Relaxed structures: BaRhCu2

Films of BaRhCu2 with (11-20) faces were cut to different thicknesses. Each has the bulk's composition, and bare surfaces. Indices refer to the conventional cell of the ordered crystal (R-3m). The in-plane lattice was held at the bulk's, and all atoms relaxed.

BaRhCu2 (R-3m), relaxed in PBEsol:
{"group": "R-3m", "cell": {"a": 4.271, "c": 15.9}, "sites": [["Ba", "3a", 0, 0, 0], ["Cu", "6c", 0, 0, 0.1867], ["Rh", "3b", 0, 0, 0.5]]}

The (11-20) surface of BaRhCu2 (R-3m), 4.3 Å film, relaxed in r2SCAN:
8
Lattice="7.3273 -0.036 0 -2.2539 5.4883 0 0 0 15.1354" pbc="T T F"
Cu 4.859 0.676 6.48
Ba 2.537 2.726 6.501
Cu 0.214 4.776 6.48
Rh -1.127 2.744 6.711
Rh 3.664 -0.018 8.425
Ba 0 0 8.634
Cu 5.005 2.014 8.655
Cu 0.068 3.438 8.655

The (11-20) surface of BaRhCu2 (R-3m), 4.3 Å film, relaxed in PBEsol:
8
Lattice="7.2394 -0.0002 0 -2.2004 5.4155 0 0 0 15.1354" pbc="T T F"
Cu 4.803 0.682 6.471
Cu 0.236 4.733 6.471
Ba 2.52 2.708 6.56
Rh -1.1 2.708 6.711
Rh 3.62 0 8.425
Ba 0 0 8.576
Cu 4.956 2.026 8.664
Cu 0.083 3.39 8.664

The (11-20) surface of BaRhCu2 (R-3m), 6.4 Å film, relaxed in r2SCAN:
12
Lattice="7.3273 -0.036 0 -2.2539 5.4883 0 0 0 17.2708" pbc="T T F"
Ba 2.537 2.726 6.301
Cu 4.765 0.684 6.577
Rh -1.127 2.744 6.586
Cu 0.308 4.769 6.577
Ba 0 0 8.635
Rh 3.664 -0.018 8.635
Cu 5.03 2.091 8.635
Cu 0.043 3.361 8.635
Cu 4.765 0.684 10.694
Rh -1.127 2.744 10.685
Cu 0.308 4.769 10.694
Ba 2.537 2.726 10.97

The (11-20) surface of BaRhCu2 (R-3m), 6.4 Å film, relaxed in PBEsol:
12
Lattice="7.2394 -0.0002 0 -2.2004 5.4155 0 0 0 17.2708" pbc="T T F"
Ba 2.52 2.708 6.366
Cu 4.723 0.684 6.578
Rh -1.1 2.708 6.59
Cu 0.316 4.732 6.578
Ba 0 0 8.635
Rh 3.62 0 8.635
Cu 4.976 2.098 8.635
Cu 0.063 3.317 8.635
Cu 4.723 0.684 10.692
Rh -1.1 2.708 10.681
Cu 0.316 4.732 10.692
Ba 2.52 2.708 10.905

The (11-20) surface of BaRhCu2 (R-3m), 8.5 Å film, relaxed in r2SCAN:
16
Lattice="7.3273 -0.036 0 -2.2539 5.4883 0 0 0 19.4063" pbc="T T F"
Ba 2.537 2.726 6.33
Cu 4.758 0.699 6.538
Cu 0.315 4.754 6.538
Rh -1.127 2.744 6.607
Ba 0 0 8.465
Rh 3.664 -0.018 8.585
Cu 5.099 2.036 8.682
Cu -0.025 3.416 8.682
Cu 4.765 0.654 10.724
Cu 0.308 4.799 10.724
Rh -1.127 2.744 10.821
Ba 2.537 2.726 10.942
Rh 3.664 -0.018 12.8
Cu 5.106 1.991 12.868
Cu -0.033 3.461 12.868
Ba 0 0 13.076

The (11-20) surface of BaRhCu2 (R-3m), 8.5 Å film, relaxed in PBEsol:
16
Lattice="7.2394 -0.0002 0 -2.2004 5.4155 0 0 0 19.4063" pbc="T T F"
Ba 2.52 2.708 6.427
Cu 4.717 0.698 6.543
Cu 0.322 4.718 6.543
Rh -1.1 2.708 6.619
Ba 0 0 8.479
Rh 3.62 0 8.59
Cu 5.039 2.047 8.687
Cu 0 3.368 8.687
Cu 4.72 0.66 10.72
Cu 0.319 4.755 10.72
Rh -1.1 2.708 10.817
Ba 2.52 2.708 10.927
Rh 3.62 0 12.788
Cu 5.042 2.01 12.863
Cu -0.003 3.406 12.863
Ba 0 0 12.979
